Relaxed structures from a DFT study of Ba on Ga's site in ZnInGaO4 (R3m)

They can include metastable forms and reference structures, such as a clean host or a free molecule. Learned potentials proposed many of the starting structures, and made any amorphous part.

A periodic cell (BaGa8In9O36Zn9, net moment 1 μB), relaxed in DD-RSH-CAM:
63
Lattice="-4.966 -8.6013 0 4.966 -8.6013 0 -1.6553 -4.7785 8.5883" pbc="T T T"
Zn -4.949 -8.614 0.035
Zn 1.637 -8.577 0
Zn 3.278 -5.736 0
O 1.652 -12.425 0.092
O -0.072 -15.309 0.523
O -1.725 -12.46 0.536
O -0.007 -9.484 0.536
O 3.288 -9.49 0.522
O -1.577 -6.726 0.527
O 0.067 -3.879 0.526
O -3.285 -9.576 0.593
O 1.642 -6.686 0.59
O 1.655 -14.761 2.339
O 3.681 -11.257 2.338
O -0.358 -11.264 2.352
O 0.01 -17.21 2.501
Ga -0.038 -15.364 2.548
O -1.648 -14.339 2.517
Ga -1.735 -12.424 2.532
Ba 1.659 -12.426 2.524
Ga -3.305 -9.564 2.541
Ga -0.043 -9.492 2.532
Ga 3.353 -9.491 2.548
O 1.66 -8.61 2.517
Ga -1.616 -6.761 2.538
Ga 1.654 -6.692 2.53
O -0.005 -5.734 2.534
Ga 0.08 -3.826 2.538
O -3.312 -11.466 2.564
O -1.662 -8.606 2.564
O -1.658 -18.167 4.508
O -3.308 -15.296 4.462
O 0.003 -15.29 4.509
O -4.997 -12.433 4.499
O -1.631 -12.442 4.489
O -3.328 -9.55 4.487
O 0.025 -9.574 4.489
O -1.666 -6.664 4.5
O 1.665 -12.433 4.833
In -1.66 -14.335 5.53
In -3.31 -11.48 5.498
In -1.648 -8.6 5.498
In 1.65 -8.602 5.53
In -0.003 -5.735 5.525
In -0.007 -17.202 5.56
In 1.657 -14.356 5.686
In -0.022 -11.459 5.654
In 3.327 -11.464 5.686
O -1.684 -16.233 6.589
O -3.321 -13.38 6.564
O -0.064 -13.404 6.636
O -4.94 -10.527 6.613
O -1.681 -10.5 6.569
O 1.642 -10.449 6.636
O -3.288 -7.665 6.612
O -0.007 -7.639 6.564
O -1.588 -4.819 6.666
Zn -3.315 -13.382 8.531
Zn -1.639 -10.526 8.543
Zn -0.003 -7.647 8.531
Zn -1.868 -16.128 8.551
Zn -4.957 -10.746 8.58
Zn -3.106 -7.541 8.579

A periodic cell (BaGa8In9O36Zn9, charge -1), relaxed in DD-RSH-CAM:
63
Lattice="-4.966 -8.6013 0 4.966 -8.6013 0 -1.6553 -4.7785 8.5883" pbc="T T T"
Zn 0.006 -17.195 0.018
Zn -1.654 -14.321 -0.001
O -0.022 -15.275 0.544
O 3.295 -9.529 0.544
O -1.628 -6.68 0.527
O 0.016 -3.836 0.526
O -1.669 -12.432 0.551
O -3.294 -9.557 0.598
O 0.01 -9.526 0.551
O 1.657 -6.68 0.579
Ba 1.63 -12.397 2.378
O 0.01 -17.196 2.49
O 1.657 -14.742 2.509
O -1.645 -14.328 2.515
Ga -1.734 -12.414 2.54
O -3.317 -11.462 2.526
O -0.388 -11.233 2.535
O 3.676 -11.249 2.508
Ga -0.039 -9.476 2.54
O -1.655 -8.581 2.524
O 1.664 -8.597 2.515
Ga -1.613 -6.734 2.534
Ga 1.656 -6.679 2.529
O 0.001 -5.723 2.474
Ga 0.07 -3.821 2.534
Ga -0.029 -15.354 2.566
Ga -3.312 -9.545 2.55
Ga 3.362 -9.483 2.565
O -3.33 -15.269 4.447
O -1.65 -18.111 4.529
O -0.029 -15.303 4.53
O -4.955 -12.473 4.494
O -1.667 -12.448 4.506
O -3.321 -9.54 4.483
O 0.024 -9.518 4.505
O -1.598 -6.659 4.493
O 1.65 -12.41 4.782
In -1.668 -14.321 5.532
In -3.307 -11.48 5.499
In -1.633 -8.582 5.5
In 1.647 -8.58 5.531
In 1.661 -14.33 5.59
In 3.319 -11.459 5.591
In -0.013 -11.45 5.627
In 0.009 -5.728 5.574
In -0.005 -17.188 5.686
O -1.74 -16.186 6.546
O -4.943 -10.577 6.532
O -3.234 -7.615 6.532
O -3.312 -13.374 6.604
O -0.049 -13.393 6.632
O -1.667 -10.494 6.575
O 1.652 -10.447 6.632
O 0.005 -7.629 6.603
O -1.61 -4.793 6.651
O -0.002 -17.19 8.496
Zn -1.737 -16.189 8.49
Zn -4.964 -10.583 8.497
Zn -3.239 -7.596 8.497
Zn -3.309 -13.369 8.578
Zn -0.002 -13.371 8.587
Zn -1.648 -10.506 8.556
Zn 0.001 -7.636 8.577

A periodic cell (BaGa8In9O36Zn9, net moment 1 μB), relaxed in DD-RSH-CAM:
63
Lattice="-4.966 -8.6013 0 4.966 -8.6013 0 -1.6553 -4.7785 8.5883" pbc="T T T"
Zn -4.954 -8.6 0.022
O 1.66 -12.417 0.052
O -0.065 -15.296 0.525
O -1.688 -12.437 0.545
O 0.004 -9.508 0.545
O 3.292 -9.491 0.527
O -1.58 -6.709 0.523
O 0.057 -3.861 0.526
O -3.293 -9.556 0.593
O 1.648 -6.675 0.588
O 1.659 -14.76 2.363
O 3.681 -11.248 2.381
O 0.007 -17.198 2.513
Ga -0.038 -15.351 2.544
O -1.649 -14.325 2.516
Ga -1.736 -12.412 2.544
Ba 1.656 -12.416 2.46
O -3.313 -11.455 2.533
O -0.364 -11.248 2.461
Ga -3.304 -9.55 2.541
Ga -0.04 -9.479 2.544
Ga 3.351 -9.481 2.545
O -1.657 -8.591 2.537
O 1.659 -8.595 2.514
Ga -1.61 -6.747 2.543
Ga 1.654 -6.678 2.534
O -0.002 -5.722 2.525
Ga 0.079 -3.816 2.545
O -1.661 -18.148 4.507
O -3.312 -15.28 4.464
O 0 -15.274 4.504
O -4.981 -12.426 4.505
O -1.659 -12.436 4.505
O -3.318 -9.543 4.48
O 0.02 -9.532 4.505
O -1.655 -6.658 4.502
O 1.66 -12.416 4.792
In -0.004 -17.189 5.534
In -1.662 -14.321 5.531
In -3.312 -11.47 5.519
In -1.645 -8.582 5.515
In 1.649 -8.585 5.534
In 0 -5.723 5.539
In -0.02 -11.445 5.628
In 1.655 -14.334 5.658
In 3.32 -11.451 5.654
O -1.677 -16.222 6.568
O -3.321 -13.376 6.586
O -0.058 -13.388 6.632
O -4.946 -10.512 6.597
O -1.675 -10.488 6.572
O 1.643 -10.441 6.631
O -3.292 -7.646 6.594
O -0.001 -7.621 6.586
O -1.6 -4.799 6.656
Zn -1.859 -16.119 8.5
Zn -1.635 -10.513 8.546
Zn -3.1 -7.526 8.549
Zn -3.307 -13.377 8.555
Zn -0.015 -13.348 8.587
Zn -4.956 -10.748 8.554
Zn 1.627 -10.5 8.584
Zn 0.005 -7.634 8.558

A periodic cell (BaGa8In9O36Zn9, charge -1), relaxed in HSE06:
63
Lattice="-4.966 -8.6013 0 4.966 -8.6013 0 -1.6553 -4.7785 8.5883" pbc="T T T"
Zn 0.005 -17.195 0.02
O -0.026 -15.274 0.537
O -1.674 -12.435 0.541
O 0.009 -9.52 0.541
O 3.292 -9.527 0.537
O -1.627 -6.679 0.52
O 0.015 -3.837 0.52
O -3.293 -9.557 0.588
O 1.655 -6.679 0.567
Ba 1.644 -12.405 2.36
O 0.011 -17.197 2.487
O 1.656 -14.742 2.515
O -1.647 -14.329 2.518
Ga -1.731 -12.417 2.532
O -3.314 -11.458 2.531
O -0.373 -11.242 2.526
O 3.675 -11.248 2.514
Ga -3.308 -9.547 2.548
Ga -0.034 -9.478 2.533
O -1.656 -8.586 2.53
O 1.664 -8.594 2.518
Ga -1.612 -6.735 2.533
Ga 1.655 -6.678 2.525
O 0.002 -5.724 2.473
Ga 0.071 -3.821 2.533
Ga -0.034 -15.352 2.566
Ga 3.357 -9.479 2.566
O -1.647 -18.11 4.533
O -3.33 -15.269 4.45
O -0.028 -15.307 4.533
O -4.956 -12.473 4.492
O -1.659 -12.446 4.504
O -3.324 -9.538 4.484
O 0.027 -9.526 4.504
O -1.598 -6.658 4.492
O 1.652 -12.411 4.762
In -1.667 -14.319 5.537
In -3.305 -11.476 5.5
In -1.636 -8.585 5.501
In 1.645 -8.582 5.537
In 1.663 -14.329 5.586
In -0.01 -11.451 5.624
In 3.319 -11.462 5.587
In 0.008 -5.727 5.582
In -0.01 -17.185 5.706
O -4.945 -10.582 6.547
O -3.23 -7.611 6.547
O -1.746 -16.183 6.564
O -3.311 -13.368 6.611
O -0.047 -13.39 6.635
O -1.67 -10.492 6.583
O 1.651 -10.449 6.635
O 0 -7.633 6.61
O -1.612 -4.791 6.658
O -0.004 -17.189 8.48
Zn -1.735 -16.19 8.504
Zn -4.967 -10.581 8.508
Zn -3.242 -7.594 8.508
Zn -3.311 -13.368 8.57
Zn -0.001 -13.367 8.58
Zn -1.65 -10.505 8.556
Zn 1.653 -10.502 8.581
Zn -0.001 -7.636 8.57

A periodic cell (BaGa8In9O36Zn9, charge -1), relaxed in r2SCAN:
63
Lattice="-4.966 -8.6013 0 4.966 -8.6013 0 -1.6553 -4.7785 8.5883" pbc="T T T"
Zn -1.667 -8.564 0.016
Zn 4.949 -8.578 0.002
Zn -0.011 -5.715 0.011
Zn 1.625 -2.859 0.015
O -1.708 -12.458 0.536
O 0.015 -9.48 0.535
O 0.008 -15.251 0.578
O 3.29 -9.564 0.579
O -3.315 -9.544 0.58
O 1.659 -6.68 0.56
O -1.697 -6.631 0.562
O -0.063 -3.798 0.562
Ba 1.778 -12.48 2.189
O -0.277 -11.298 2.408
O 0.003 -5.723 2.42
O 0.006 -17.196 2.466
O -1.647 -14.334 2.519
Ga -1.699 -12.424 2.53
O -3.29 -11.454 2.504
Ga -0.013 -9.503 2.529
O -1.648 -8.609 2.501
O 1.667 -8.59 2.521
Ga 1.654 -6.675 2.537
Ga -0.046 -15.358 2.61
Ga -3.318 -9.541 2.563
Ga 3.353 -9.467 2.611
Ga -1.604 -6.75 2.562
Ga 0.087 -3.818 2.561
O 1.653 -14.769 2.761
O 3.694 -11.232 2.76
O -3.348 -15.258 4.462
O -4.886 -12.536 4.499
O -1.629 -12.421 4.488
O 0.019 -9.566 4.487
O -3.326 -9.537 4.488
O -1.508 -6.689 4.5
O -1.648 -18.029 4.576
O -0.1 -15.347 4.574
O 1.627 -12.397 4.641
In 1.669 -14.334 5.431
In 3.325 -11.465 5.432
In -3.287 -11.467 5.487
In -1.635 -8.607 5.489
In -1.684 -14.301 5.551
In 0.013 -11.465 5.636
In 1.619 -8.577 5.551
In 0.017 -5.733 5.653
In -0.051 -17.162 5.834
O -4.966 -10.624 6.499
O -3.204 -7.572 6.499
O -1.832 -16.134 6.615
O -0.009 -13.402 6.623
O -1.667 -10.495 6.623
O 1.679 -10.476 6.624
O -1.654 -4.768 6.634
O -3.298 -13.334 6.653
O -0.024 -7.663 6.653
O -0.021 -17.177 8.295
Zn -4.999 -10.606 8.415
Zn -3.236 -7.549 8.414
Zn -1.79 -16.159 8.541
Zn 0.02 -13.365 8.563
Zn 1.664 -10.52 8.565

A periodic cell (BaGa8In9O36Zn9, charge -1), relaxed in HSE06:
63
Lattice="-4.966 -8.6013 0 4.966 -8.6013 0 -1.6553 -4.7785 8.5883" pbc="T T T"
Zn -4.965 -8.61 0.019
Zn 1.647 -2.88 0
O -0.022 -15.289 0.538
O -1.668 -12.464 0.542
O -1.636 -6.694 0.521
O -0.019 -3.837 0.548
O -3.29 -9.576 0.583
O 3.292 -9.579 0.56
O 0.024 -9.534 0.551
O 1.672 -6.704 0.565
Ba 1.714 -12.389 2.284
O 0.01 -5.746 2.442
O 0.024 -17.2 2.465
O 1.662 -14.721 2.522
O -1.639 -14.35 2.537
Ga -1.708 -12.438 2.525
O -3.293 -11.479 2.512
O -0.334 -11.275 2.523
Ga -0.027 -9.498 2.529
O -1.655 -8.605 2.529
O 1.677 -8.611 2.533
Ga -1.611 -6.75 2.537
Ga 1.662 -6.697 2.529
Ga -0.021 -15.358 2.58
Ga -3.307 -9.569 2.554
Ga 3.373 -9.479 2.593
Ga 0.09 -3.84 2.553
O 3.721 -11.239 2.675
O -3.336 -15.28 4.455
O -0.021 -15.334 4.541
O -4.91 -12.529 4.502
O -1.645 -12.452 4.505
O -3.324 -9.562 4.487
O 0.029 -9.543 4.501
O -1.579 -6.675 4.485
O -1.633 -18.076 4.56
O 1.655 -12.42 4.719
In -1.662 -14.33 5.527
In 1.675 -14.339 5.545
In -3.287 -11.495 5.517
In 3.339 -11.474 5.525
In -1.631 -8.611 5.488
In 1.643 -8.59 5.54
In 0.001 -11.467 5.621
In 0.016 -5.751 5.618
In -0.01 -17.197 5.751
O -4.946 -10.614 6.529
O -3.212 -7.616 6.522
O -1.763 -16.172 6.575
O -3.294 -13.387 6.626
O -0.025 -13.406 6.627
O -1.654 -10.503 6.598
O 1.666 -10.475 6.615
O -0.008 -7.659 6.628
O -1.621 -4.8 6.651
O -0.005 -17.209 8.412
Zn -1.743 -16.203 8.501
Zn -4.975 -10.614 8.489
Zn -3.235 -7.604 8.452
Zn -3.306 -13.383 8.579
Zn 0.017 -13.389 8.566
Zn -1.647 -10.522 8.577
Zn 1.664 -10.53 8.555

A periodic cell (BaGa8In9O36Zn9, charge -1), relaxed in DD-RSH-CAM:
63
Lattice="-4.966 -8.6013 0 4.966 -8.6013 0 -1.6553 -4.7785 8.5883" pbc="T T T"
Zn -0.012 -17.185 0.006
Zn -1.664 -8.567 0.01
Zn -0.012 -5.716 0.016
Zn 1.631 -2.86 0.009
O -1.703 -12.451 0.547
O 0.009 -9.486 0.547
O 0.008 -15.252 0.579
O 3.29 -9.567 0.579
O -3.31 -9.547 0.586
O 1.659 -6.682 0.578
O -1.697 -6.637 0.569
O -0.056 -3.797 0.569
Ba 1.747 -12.466 2.229
O -0.286 -11.292 2.414
O 0 -5.722 2.434
O 0.005 -17.194 2.469
O -1.647 -14.332 2.525
Ga -1.701 -12.414 2.533
O -3.292 -11.456 2.506
Ga -0.022 -9.506 2.533
O -1.647 -8.606 2.504
O 1.667 -8.593 2.527
Ga 1.652 -6.677 2.543
Ga -0.039 -15.36 2.608
Ga -3.318 -9.542 2.558
Ga 3.36 -9.471 2.608
Ga -1.613 -6.755 2.563
Ga 0.088 -3.81 2.563
O 1.652 -14.765 2.744
O 3.692 -11.233 2.743
O -3.343 -15.261 4.463
O -4.891 -12.52 4.499
O -1.639 -12.425 4.492
O 0.019 -9.554 4.492
O -3.306 -9.548 4.479
O -1.524 -6.691 4.499
O -1.654 -18.042 4.571
O -0.091 -15.334 4.571
O 1.641 -12.404 4.688
In -1.681 -14.305 5.549
In 1.666 -14.338 5.457
In -3.286 -11.468 5.489
In 3.328 -11.46 5.459
In -1.633 -8.605 5.49
In 1.626 -8.577 5.549
In 0.009 -11.462 5.631
In 0.016 -5.732 5.624
In -0.051 -17.162 5.806
O -4.961 -10.603 6.478
O -3.22 -7.586 6.478
O -1.811 -16.145 6.59
O -0.021 -13.392 6.615
O -3.303 -13.345 6.628
O -1.663 -10.496 6.607
O 1.665 -10.471 6.615
O -0.016 -7.652 6.627
O -1.634 -4.779 6.622
O -0.017 -17.181 8.346
Zn -4.997 -10.603 8.4
Zn -3.238 -7.557 8.4
Zn -1.781 -16.163 8.527
Zn 0.011 -13.369 8.57
Zn 1.661 -10.511 8.571

A periodic cell (BaGa8In9O36Zn9, charge -1), relaxed in r2SCAN:
63
Lattice="-4.966 -8.6013 0 4.966 -8.6013 0 -1.6553 -4.7785 8.5883" pbc="T T T"
Zn -4.955 -8.595 0.02
O -0.022 -15.275 0.534
O -1.67 -12.434 0.542
O 0.013 -9.521 0.539
O 3.297 -9.527 0.534
O -1.623 -6.679 0.516
O 0.019 -3.838 0.516
O -3.29 -9.556 0.589
O 1.658 -6.678 0.56
Ba 1.645 -12.404 2.324
O 0.012 -17.198 2.484
O 1.656 -14.745 2.51
O -1.647 -14.33 2.51
Ga -1.736 -12.422 2.535
O -3.317 -11.457 2.527
O -0.388 -11.232 2.53
O 3.679 -11.248 2.509
Ga -0.032 -9.47 2.533
O -1.658 -8.582 2.525
O 1.665 -8.593 2.51
Ga -1.608 -6.729 2.531
Ga 1.657 -6.678 2.519
O 0.005 -5.726 2.465
Ga 0.071 -3.828 2.531
Ga -0.038 -15.352 2.563
Ga -3.308 -9.546 2.552
Ga 3.354 -9.479 2.563
O -3.332 -15.269 4.446
O -1.647 -18.11 4.53
O -0.03 -15.31 4.53
O -4.961 -12.477 4.491
O -1.659 -12.448 4.504
O -3.33 -9.536 4.488
O 0.026 -9.527 4.501
O -1.599 -6.654 4.49
O 1.646 -12.41 4.754
In -1.67 -14.32 5.539
In -3.308 -11.48 5.501
In -1.636 -8.583 5.501
In 1.642 -8.581 5.537
In 1.66 -14.33 5.591
In -0.014 -11.45 5.634
In 3.316 -11.462 5.592
In 0.008 -5.729 5.587
In -0.011 -17.187 5.715
O -1.752 -16.182 6.572
O -3.311 -13.368 6.623
O -0.051 -13.394 6.645
O -4.944 -10.589 6.558
O -1.677 -10.489 6.59
O 1.651 -10.445 6.645
O -3.225 -7.612 6.558
O -0.001 -7.634 6.623
O -1.614 -4.793 6.666
O -0.003 -17.187 8.457
Zn -1.736 -16.19 8.505
Zn -4.963 -10.58 8.512
Zn -3.237 -7.596 8.511
Zn -3.308 -19.102 8.585
Zn -4.962 -16.235 8.576
Zn -3.306 -13.368 8.577
Zn 0.003 -13.368 8.584
Zn -1.646 -10.506 8.553
